Relaxed structures: Ta3Nb2VN6

A uniaxial stress strained Ta3Nb2VN6 along [0001]. Positive strain is tensile. Indices refer to the conventional cell of the ordered crystal (P-6). The atoms and the rest of the lattice relaxed, so that the only stress is the imposed one.

Ta3Nb2VN6 (P-6), -1% uniaxial strain along [0001], relaxed in PBE (VASP):
{"group": "P-6", "cell": {"a": 5.204, "c": 5.702}, "sites": [["N", "6l", 0.0569, 0.3303, 0.2465], ["Nb", "1b", 0, 0, 0.5], ["Nb", "1c", "1/3", "2/3", 0], ["Ta", "1d", "1/3", "2/3", 0.5], ["Ta", "2i", "2/3", "1/3", 0.2516], ["V", "1a", 0, 0, 0]]}

Ta3Nb2VN6 (P-6), -0.5% uniaxial strain along [0001], relaxed in PBE (VASP):
{"group": "P-6", "cell": {"a": 5.199, "c": 5.731}, "sites": [["N", "6l", 0.0571, 0.3305, 0.2465], ["Nb", "1b", 0, 0, 0.5], ["Nb", "1c", "1/3", "2/3", 0], ["Ta", "1d", "1/3", "2/3", 0.5], ["Ta", "2i", "2/3", "1/3", 0.2516], ["V", "1a", 0, 0, 0]]}

Ta3Nb2VN6 (P-6), +0.5% uniaxial strain along [0001], relaxed in PBE (VASP):
{"group": "P-6", "cell": {"a": 5.189, "c": 5.789}, "sites": [["N", "6l", 0.0574, 0.3307, 0.2466], ["Nb", "1b", 0, 0, 0.5], ["Nb", "1c", "1/3", "2/3", 0], ["Ta", "1d", "1/3", "2/3", 0.5], ["Ta", "2i", "2/3", "1/3", 0.2517], ["V", "1a", 0, 0, 0]]}

Ta3Nb2VN6 (P-6), +1% uniaxial strain along [0001], relaxed in PBE (VASP):
{"group": "P-6", "cell": {"a": 5.184, "c": 5.817}, "sites": [["N", "6l", 0.0576, 0.3308, 0.2467], ["Nb", "1b", 0, 0, 0.5], ["Nb", "1c", "1/3", "2/3", 0], ["Ta", "1d", "1/3", "2/3", 0.5], ["Ta", "2i", "2/3", "1/3", 0.2518], ["V", "1a", 0, 0, 0]]}

Ta3Nb2VN6 (P-6), +1% uniaxial strain along [0001], other dimensions held, relaxed in PBE (VASP):
{"group": "P-6", "cell": {"a": 5.194, "c": 5.817}, "sites": [["N", "6l", 0.0574, 0.3309, 0.2468], ["Nb", "1b", 0, 0, 0.5], ["Nb", "1c", "1/3", "2/3", 0], ["Ta", "1d", "1/3", "2/3", 0.5], ["Ta", "2i", "2/3", "1/3", 0.2518], ["V", "1a", 0, 0, 0]]}
